Relaxed structures: SrPbZn2O2S2

In SrPbZn2O2S2, every Zn atom was replaced by Mg, Cu, Cd or Hg. Each began in the structure of SrPbZn2O2S2, and the atoms and the lattice relaxed within its symmetry.

SrPbZn2O2S2 (P3m1), relaxed in rVV10 (our DFT code):
{"group": "P3m1", "cell": {"a": 3.902, "c": 12.033}, "sites": [["O", "1c", "2/3", "1/3", 0.065], ["O", "1c", "2/3", "1/3", 0.5737], ["Pb", "1b", "1/3", "2/3", 0.4943], ["S", "1a", 0, 0, 0.2979], ["S", "1b", "1/3", "2/3", 0.8081], ["Sr", "1a", 0, 0, 0.9992], ["Zn", "1c", "2/3", "1/3", 0.2255], ["Zn", "1c", "2/3", "1/3", 0.7356]]}

SrPbZn2O2S2 (P3m1), relaxed in rev-vdW-DF2 (CP2K):
{"group": "P3m1", "cell": {"a": 3.907, "c": 12.026}, "sites": [["O", "1c", "2/3", "1/3", 0.0649], ["O", "1c", "2/3", "1/3", 0.5748], ["Pb", "1b", "1/3", "2/3", 0.4942], ["S", "1a", 0, 0, 0.2964], ["S", "1b", "1/3", "2/3", 0.8085], ["Sr", "1a", 0, 0, 0.9992], ["Zn", "1c", "2/3", "1/3", 0.225], ["Zn", "1c", "2/3", "1/3", 0.7364]]}

SrPbMg2O2S2 (P3m1), relaxed in rVV10 (our DFT code):
{"group": "P3m1", "cell": {"a": 3.953, "c": 12.207}, "sites": [["Mg", "1c", "2/3", "1/3", 0.2234], ["Mg", "1c", "2/3", "1/3", 0.731], ["O", "1c", "2/3", "1/3", 0.0663], ["O", "1c", "2/3", "1/3", 0.5729], ["Pb", "1b", "1/3", "2/3", 0.4938], ["S", "1a", 0, 0, 0.3023], ["S", "1b", "1/3", "2/3", 0.8119], ["Sr", "1a", 0, 0, 0.9976]]}

SrPbCu2O2S2 (P3m1), relaxed in rVV10 (our DFT code):
{"group": "P3m1", "cell": {"a": 3.847, "c": 11.777}, "sites": [["Cu", "1c", "2/3", "1/3", 0.2278], ["Cu", "1c", "2/3", "1/3", 0.7479], ["O", "1c", "2/3", "1/3", 0.0639], ["O", "1c", "2/3", "1/3", 0.5784], ["Pb", "1b", "1/3", "2/3", 0.4983], ["S", "1a", 0, 0, 0.2905], ["S", "1b", "1/3", "2/3", 0.7975], ["Sr", "1a", 0, 0, 0.9951]]}

SrPbCu2O2S2 (P3m1), relaxed in rev-vdW-DF2 (CP2K):
{"group": "P3m1", "cell": {"a": 3.861, "c": 11.716}, "sites": [["Cu", "1c", "2/3", "1/3", 0.2281], ["Cu", "1c", "2/3", "1/3", 0.7489], ["O", "1c", "2/3", "1/3", 0.0634], ["O", "1c", "2/3", "1/3", 0.5794], ["Pb", "1b", "1/3", "2/3", 0.4983], ["S", "1a", 0, 0, 0.2888], ["S", "1b", "1/3", "2/3", 0.7971], ["Sr", "1a", 0, 0, 0.9952]]}

SrPbCd2O2S2 (P3m1), relaxed in rVV10 (our DFT code):
{"group": "P3m1", "cell": {"a": 4.026, "c": 12.661}, "sites": [["Cd", "1c", "2/3", "1/3", 0.2256], ["Cd", "1c", "2/3", "1/3", 0.7327], ["O", "1c", "2/3", "1/3", 0.0552], ["O", "1c", "2/3", "1/3", 0.5611], ["Pb", "1b", "1/3", "2/3", 0.4924], ["S", "1a", 0, 0, 0.3146], ["S", "1b", "1/3", "2/3", 0.8219], ["Sr", "1a", 0, 0, 0.9957]]}

SrPbCd2O2S2 (P3m1), relaxed in rev-vdW-DF2 (CP2K):
{"group": "P3m1", "cell": {"a": 4.03, "c": 12.701}, "sites": [["Cd", "1c", "2/3", "1/3", 0.2252], ["Cd", "1c", "2/3", "1/3", 0.7336], ["O", "1c", "2/3", "1/3", 0.0553], ["O", "1c", "2/3", "1/3", 0.5625], ["Pb", "1b", "1/3", "2/3", 0.492], ["S", "1a", 0, 0, 0.3129], ["S", "1b", "1/3", "2/3", 0.8221], ["Sr", "1a", 0, 0, 0.9956]]}

SrPbHg2O2S2 (P3m1), relaxed in rVV10 (our DFT code):
{"group": "P3m1", "cell": {"a": 4.053, "c": 12.748}, "sites": [["Hg", "1c", "2/3", "1/3", 0.2246], ["Hg", "1c", "2/3", "1/3", 0.7317], ["O", "1c", "2/3", "1/3", 0.0512], ["O", "1c", "2/3", "1/3", 0.557], ["Pb", "1b", "1/3", "2/3", 0.4922], ["S", "1a", 0, 0, 0.3204], ["S", "1b", "1/3", "2/3", 0.8264], ["Sr", "1a", 0, 0, 0.9958]]}

SrPbHg2O2S2 (P3m1), relaxed in rev-vdW-DF2 (CP2K):
{"group": "P3m1", "cell": {"a": 4.058, "c": 12.736}, "sites": [["Hg", "1c", "2/3", "1/3", 0.2246], ["Hg", "1c", "2/3", "1/3", 0.7335], ["O", "1c", "2/3", "1/3", 0.051], ["O", "1c", "2/3", "1/3", 0.5584], ["Pb", "1b", "1/3", "2/3", 0.4921], ["S", "1a", 0, 0, 0.3177], ["S", "1b", "1/3", "2/3", 0.826], ["Sr", "1a", 0, 0, 0.996]]}

SrPbCd2O2S2 (P3m1), held on the lattice of SrPbZn2O2S2, relaxed in r2SCAN+rVV10 (our DFT code):
{"group": "P3m1", "cell": {"a": 3.853, "c": 11.818}, "sites": [["Cd", "1c", "2/3", "1/3", 0.2277], ["Cd", "1c", "2/3", "1/3", 0.7339], ["O", "1c", "2/3", "1/3", 0.0529], ["O", "1c", "2/3", "1/3", 0.5578], ["Pb", "1b", "1/3", "2/3", 0.4909], ["S", "1a", 0, 0, 0.3183], ["S", "1b", "1/3", "2/3", 0.824], ["Sr", "1a", 0, 0, 0.9938]]}

SrPbCd2O2S2 (P3m1), held on the lattice of SrPbZn2O2S2, relaxed in rVV10 (our DFT code):
{"group": "P3m1", "cell": {"a": 3.902, "c": 12.033}, "sites": [["Cd", "1c", "2/3", "1/3", 0.2264], ["Cd", "1c", "2/3", "1/3", 0.7345], ["O", "1c", "2/3", "1/3", 0.0519], ["O", "1c", "2/3", "1/3", 0.5589], ["Pb", "1b", "1/3", "2/3", 0.4907], ["S", "1a", 0, 0, 0.318], ["S", "1b", "1/3", "2/3", 0.8254], ["Sr", "1a", 0, 0, 0.9934]]}

SrPbCd2O2S2 (P3m1), held on the lattice of SrPbZn2O2S2, relaxed in rev-vdW-DF2 (CP2K):
{"group": "P3m1", "cell": {"a": 3.907, "c": 12.025}, "sites": [["Cd", "1c", "2/3", "1/3", 0.2261], ["Cd", "1c", "2/3", "1/3", 0.7356], ["O", "1c", "2/3", "1/3", 0.0516], ["O", "1c", "2/3", "1/3", 0.5599], ["Pb", "1b", "1/3", "2/3", 0.4903], ["S", "1a", 0, 0, 0.3166], ["S", "1b", "1/3", "2/3", 0.8259], ["Sr", "1a", 0, 0, 0.9933]]}
